Relaxed structures: MnAu5In

In MnAu5In, one In atom in 4 was replaced by Mg, Ga or Sn. All runs used one cell of 28 atoms, in which the atoms and the lattice relaxed.

MnAu5In (P4/mmm), spin-polarized, relaxed in r2SCAN:
{"group": "P4/mmm", "cell": {"a": 4.007, "c": 8.318}, "sites": [["Au", "1c", 0.5, 0.5, 0], ["Au", "4i", 0, 0.5, 0.2536], ["In", "1d", 0.5, 0.5, 0.5], ["Mn", "1a", 0, 0, 0]]}

MnAu5In (P4/mmm), spin-polarized, relaxed in PBEsol:
{"group": "P4/mmm", "cell": {"a": 3.904, "c": 8.496}, "sites": [["Au", "1c", 0.5, 0.5, 0], ["Au", "4i", 0, 0.5, 0.2508], ["In", "1d", 0.5, 0.5, 0.5], ["Mn", "1a", 0, 0, 0]]}

MnAu5In (P4/mmm), spin-polarized, relaxed in HSE06:
{"group": "P4/mmm", "cell": {"a": 3.99, "c": 8.497}, "sites": [["Au", "1c", 0.5, 0.5, 0], ["Au", "4i", 0, 0.5, 0.2537], ["In", "1d", 0.5, 0.5, 0.5], ["Mn", "1a", 0, 0, 0]]}

MnAu5In (P4/mmm), spin-polarized, relaxed in HISS:
{"group": "P4/mmm", "cell": {"a": 3.987, "c": 8.481}, "sites": [["Au", "1c", 0.5, 0.5, 0], ["Au", "4i", 0, 0.5, 0.255], ["In", "1d", 0.5, 0.5, 0.5], ["Mn", "1a", 0, 0, 0]]}

Mg substituting for In in MnAu5In (P4/mmm), 1 in 4, spin-polarized, relaxed in r2SCAN:
{"group": "I4/mmm", "cell": {"a": 7.96, "c": 16.754}, "sites": [["Au", "4d", 0, 0.5, 0.25], ["Au", "4e", 0, 0, 0.2513], ["Au", "16n", 0, 0.2481, 0.3792], ["Au", "16n", 0, 0.2505, 0.124], ["In", "2a", 0, 0, 0], ["In", "4c", 0, 0.5, 0], ["Mg", "2b", 0, 0, 0.5], ["Mn", "8f", 0.25, 0.25, 0.25]]}

Mg substituting for In in MnAu5In (P4/mmm), 1 in 4, spin-polarized, relaxed in PBEsol:
{"group": "I4/mmm", "cell": {"a": 7.806, "c": 16.885}, "sites": [["Au", "4d", 0, 0.5, 0.25], ["Au", "4e", 0, 0, 0.2512], ["Au", "16n", 0, 0.2488, 0.3773], ["Au", "16n", 0, 0.2503, 0.1251], ["In", "2a", 0, 0, 0], ["In", "4c", 0, 0.5, 0], ["Mg", "2b", 0, 0, 0.5], ["Mn", "8f", 0.25, 0.25, 0.25]]}

Mg substituting for In in MnAu5In (P4/mmm), 1 in 4, spin-polarized, relaxed in HSE06:
{"group": "I4/mmm", "cell": {"a": 7.932, "c": 17.075}, "sites": [["Au", "4d", 0, 0.5, 0.25], ["Au", "4e", 0, 0, 0.2511], ["Au", "16n", 0, 0.2483, 0.3788], ["Au", "16n", 0, 0.2504, 0.1239], ["In", "2a", 0, 0, 0], ["In", "4c", 0, 0.5, 0], ["Mg", "2b", 0, 0, 0.5], ["Mn", "8f", 0.25, 0.25, 0.25]]}

Mg substituting for In in MnAu5In (P4/mmm), 1 in 4, spin-polarized, relaxed in HISS:
{"group": "I4/mmm", "cell": {"a": 7.915, "c": 17.1}, "sites": [["Au", "4d", 0, 0.5, 0.25], ["Au", "4e", 0, 0, 0.2508], ["Au", "16n", 0, 0.2485, 0.3789], ["Au", "16n", 0, 0.2504, 0.1231], ["In", "2a", 0, 0, 0], ["In", "4c", 0, 0.5, 0], ["Mg", "2b", 0, 0, 0.5], ["Mn", "8f", 0.25, 0.25, 0.25]]}

Ga substituting for In in MnAu5In (P4/mmm), 1 in 4, spin-polarized, relaxed in r2SCAN:
{"group": "I4/mmm", "cell": {"a": 8.086, "c": 16.125}, "sites": [["Au", "4d", 0, 0.5, 0.25], ["Au", "4e", 0, 0, 0.2519], ["Au", "16n", 0, 0.2465, 0.3819], ["Au", "16n", 0, 0.2506, 0.1238], ["Ga", "2b", 0, 0, 0.5], ["In", "2a", 0, 0, 0], ["In", "4c", 0, 0.5, 0], ["Mn", "8f", 0.25, 0.25, 0.25]]}

Ga substituting for In in MnAu5In (P4/mmm), 1 in 4, spin-polarized, relaxed in PBEsol:
{"group": "I4/mmm", "cell": {"a": 7.897, "c": 16.388}, "sites": [["Au", "4d", 0, 0.5, 0.25], ["Au", "4e", 0, 0, 0.2519], ["Au", "16n", 0, 0.2474, 0.38], ["Au", "16n", 0, 0.2504, 0.1249], ["Ga", "2b", 0, 0, 0.5], ["In", "2a", 0, 0, 0], ["In", "4c", 0, 0.5, 0], ["Mn", "8f", 0.25, 0.25, 0.25]]}

Ga substituting for In in MnAu5In (P4/mmm), 1 in 4, spin-polarized, relaxed in HSE06:
{"group": "I4/mmm", "cell": {"a": 8.126, "c": 16.15}, "sites": [["Au", "4d", 0, 0.5, 0.25], ["Au", "4e", 0, 0, 0.2516], ["Au", "16n", 0, 0.2465, 0.3819], ["Au", "16n", 0, 0.2506, 0.1234], ["Ga", "2b", 0, 0, 0.5], ["In", "2a", 0, 0, 0], ["In", "4c", 0, 0.5, 0], ["Mn", "8f", 0.25, 0.25, 0.25]]}

Ga substituting for In in MnAu5In (P4/mmm), 1 in 4, spin-polarized, relaxed in HISS:
{"group": "I4/mmm", "cell": {"a": 8.129, "c": 16.082}, "sites": [["Au", "4d", 0, 0.5, 0.25], ["Au", "4e", 0, 0, 0.2515], ["Au", "16n", 0, 0.2463, 0.3825], ["Au", "16n", 0, 0.2506, 0.1227], ["Ga", "2b", 0, 0, 0.5], ["In", "2a", 0, 0, 0], ["In", "4c", 0, 0.5, 0], ["Mn", "8f", 0.25, 0.25, 0.25]]}

Sn substituting for In in MnAu5In (P4/mmm), 1 in 4, spin-polarized, relaxed in r2SCAN:
{"group": "I4/mmm", "cell": {"a": 8.059, "c": 16.495}, "sites": [["Au", "4d", 0, 0.5, 0.25], ["Au", "4e", 0, 0, 0.2495], ["Au", "16n", 0, 0.2499, 0.1228], ["Au", "16n", 0, 0.2505, 0.3761], ["In", "2a", 0, 0, 0], ["In", "4c", 0, 0.5, 0], ["Mn", "8f", 0.25, 0.25, 0.25], ["Sn", "2b", 0, 0, 0.5]]}

Sn substituting for In in MnAu5In (P4/mmm), 1 in 4, spin-polarized, relaxed in PBEsol:
{"group": "I4/mmm", "cell": {"a": 7.852, "c": 16.826}, "sites": [["Au", "4d", 0, 0.5, 0.25], ["Au", "4e", 0, 0, 0.2496], ["Au", "16n", 0, 0.2499, 0.1242], ["Au", "16n", 0, 0.2504, 0.3747], ["In", "2a", 0, 0, 0], ["In", "4c", 0, 0.5, 0], ["Mn", "8f", 0.25, 0.25, 0.25], ["Sn", "2b", 0, 0, 0.5]]}

Sn substituting for In in MnAu5In (P4/mmm), 1 in 4, spin-polarized, relaxed in HSE06:
{"group": "I4/mmm", "cell": {"a": 8.028, "c": 16.819}, "sites": [["Au", "4d", 0, 0.5, 0.25], ["Au", "4e", 0, 0, 0.2501], ["Au", "16n", 0, 0.2497, 0.1229], ["Au", "16n", 0, 0.2506, 0.3766], ["In", "2a", 0, 0, 0], ["In", "4c", 0, 0.5, 0], ["Mn", "8f", 0.25, 0.25, 0.25], ["Sn", "2b", 0, 0, 0.5]]}

Sn substituting for In in MnAu5In (P4/mmm), 1 in 4, spin-polarized, relaxed in HISS:
{"group": "I4/mmm", "cell": {"a": 8.048, "c": 16.682}, "sites": [["Au", "4d", 0, 0.5, 0.25], ["Au", "4e", 0, 0, 0.25], ["Au", "16n", 0, 0.2498, 0.1222], ["Au", "16n", 0, 0.2505, 0.3773], ["In", "2a", 0, 0, 0], ["In", "4c", 0, 0.5, 0], ["Mn", "8f", 0.25, 0.25, 0.25], ["Sn", "2b", 0, 0, 0.5]]}
